Relaxed structures: InGaSb2

One point defect at a time was put into InGaSb2: In-on-Ga antisite (site 1 of 2); Sb-on-Ga antisite (site 1 of 2); Ga-on-In antisite (site 2 of 2). The perfect cell has 32 atoms. Its lattice was held, and the atoms relaxed.

A neutral In-on-Ga antisite (site 1 of 2) in InGaSb2 (R3m), 32-atom cell, relaxed in r2SCAN:
{"group": "R3m", "cell": {"a": 8.973, "c": 44.106}, "sites": [["Ga", "3a", 0, 0, 0.5021], ["Ga", "9b", 0.0002, 0.5001, 0.2478], ["Ga", "9b", 0.0013, 0.5007, 0.5015], ["In", "3a", 0, 0, 0.2484], ["In", "3a", 0, 0, 0.752], ["In", "3a", 0, 0, 0.9976], ["In", "9b", 0.1668, 0.3336, 0.0851], ["In", "9b", 0.1678, 0.3356, 0.3316], ["Sb", "3a", 0, 0, 0.1849], ["Sb", "3a", 0, 0, 0.4418], ["Sb", "3a", 0, 0, 0.6887], ["Sb", "3a", 0, 0, 0.9334], ["Sb", "9b", 0.0001, 0.5, 0.6878], ["Sb", "9b", 0.0005, 0.5003, 0.4415], ["Sb", "9b", 0.1667, 0.3333, 0.5207], ["Sb", "9b", 0.173, 0.3461, 0.2677]]}

A neutral In-on-Ga antisite (site 1 of 2) in InGaSb2 (R3m), 32-atom cell, relaxed in PBEsol:
{"group": "R3m", "cell": {"a": 8.933, "c": 43.863}, "sites": [["Ga", "3a", 0, 0, 0.4978], ["Ga", "9b", 0.0001, 0.5001, 0.7521], ["Ga", "9b", 0.1674, 0.3348, 0.8316], ["In", "3a", 0, 0, 0.0025], ["In", "3a", 0, 0, 0.248], ["In", "3a", 0, 0, 0.7516], ["In", "9b", 0.0002, 0.5001, 0.2483], ["In", "9b", 0.0021, 0.5011, 0.0018], ["Sb", "3a", 0, 0, 0.0667], ["Sb", "3a", 0, 0, 0.3113], ["Sb", "3a", 0, 0, 0.5581], ["Sb", "3a", 0, 0, 0.8151], ["Sb", "9b", 0.0127, 0.5064, 0.0657], ["Sb", "9b", 0.1667, 0.3334, 0.146], ["Sb", "9b", 0.1667, 0.3335, 0.6456], ["Sb", "9b", 0.1669, 0.3339, 0.8918]]}

A neutral Sb-on-Ga antisite (site 1 of 2) in InGaSb2 (R3m), 32-atom cell, relaxed in r2SCAN:
{"group": "R3m", "cell": {"a": 8.973, "c": 44.106}, "sites": [["Ga", "3a", 0, 0, 0.5014], ["Ga", "9b", 0.0025, 0.5012, 0.502], ["Ga", "9b", 0.1689, 0.3377, 0.5799], ["In", "3a", 0, 0, 0.7539], ["In", "3a", 0, 0, 0.9972], ["In", "9b", 0.1669, 0.3338, 0.0846], ["In", "9b", 0.1693, 0.3387, 0.3318], ["Sb", "3a", 0, 0, 0.1859], ["Sb", "3a", 0, 0, 0.251], ["Sb", "3a", 0, 0, 0.4413], ["Sb", "3a", 0, 0, 0.6903], ["Sb", "3a", 0, 0, 0.933], ["Sb", "9b", 0.0001, 0.5001, 0.6872], ["Sb", "9b", 0.0011, 0.5005, 0.1867], ["Sb", "9b", 0.1683, 0.3366, 0.7753], ["Sb", "9b", 0.1834, 0.3668, 0.2678]]}

A neutral Sb-on-Ga antisite (site 1 of 2) in InGaSb2 (R3m), 32-atom cell, relaxed in PBEsol:
{"group": "R3m", "cell": {"a": 8.933, "c": 43.863}, "sites": [["Ga", "3a", 0, 0, 0.4985], ["Ga", "9b", 0.0063, 0.5031, 0.7537], ["Ga", "9b", 0.1675, 0.3349, 0.8312], ["In", "3a", 0, 0, 0.0026], ["In", "3a", 0, 0, 0.2455], ["In", "9b", 0.0009, 0.5005, 0.2489], ["In", "9b", 0.0062, 0.5031, 0.0016], ["Sb", "3a", 0, 0, 0.0668], ["Sb", "3a", 0, 0, 0.3093], ["Sb", "3a", 0, 0, 0.5588], ["Sb", "3a", 0, 0, 0.7481], ["Sb", "3a", 0, 0, 0.8134], ["Sb", "9b", 0.0003, 0.5002, 0.313], ["Sb", "9b", 0.0046, 0.5023, 0.5581], ["Sb", "9b", 0.035, 0.5175, 0.0656], ["Sb", "9b", 0.1671, 0.3342, 0.147]]}

A neutral Ga-on-In antisite (site 2 of 2) in InGaSb2 (R3m), 32-atom cell, relaxed in r2SCAN:
{"group": "R3m", "cell": {"a": 8.973, "c": 44.106}, "sites": [["Ga", "3a", 0, 0, 0.002], ["Ga", "3a", 0, 0, 0.2526], ["Ga", "3a", 0, 0, 0.7478], ["Ga", "9b", 0.0001, 0.5, 0.7479], ["Ga", "9b", 0.002, 0.501, 0.0013], ["In", "3a", 0, 0, 0.4977], ["In", "9b", 0.0004, 0.5002, 0.2518], ["In", "9b", 0.1687, 0.3374, 0.8317], ["Sb", "3a", 0, 0, 0.1914], ["Sb", "3a", 0, 0, 0.4334], ["Sb", "3a", 0, 0, 0.6866], ["Sb", "3a", 0, 0, 0.9418], ["Sb", "9b", 0.012, 0.506, 0.9407], ["Sb", "9b", 0.1667, 0.3334, 0.0207], ["Sb", "9b", 0.1668, 0.3335, 0.5211], ["Sb", "9b", 0.1673, 0.3345, 0.7671]]}

A neutral Ga-on-In antisite (site 2 of 2) in InGaSb2 (R3m), 32-atom cell, relaxed in PBEsol:
{"group": "R3m", "cell": {"a": 8.933, "c": 43.863}, "sites": [["Ga", "3a", 0, 0, 0.252], ["Ga", "3a", 0, 0, 0.7474], ["Ga", "3a", 0, 0, 0.9978], ["Ga", "9b", 0.1667, 0.3334, 0.5854], ["Ga", "9b", 0.1676, 0.3352, 0.3318], ["In", "3a", 0, 0, 0.5024], ["In", "9b", 0.0041, 0.5021, 0.5018], ["In", "9b", 0.167, 0.334, 0.0816], ["Sb", "3a", 0, 0, 0.0582], ["Sb", "3a", 0, 0, 0.3134], ["Sb", "3a", 0, 0, 0.5667], ["Sb", "3a", 0, 0, 0.8087], ["Sb", "9b", 0.0001, 0.5, 0.3126], ["Sb", "9b", 0.0003, 0.5001, 0.8123], ["Sb", "9b", 0.0011, 0.5006, 0.5664], ["Sb", "9b", 0.1726, 0.3452, 0.3926]]}
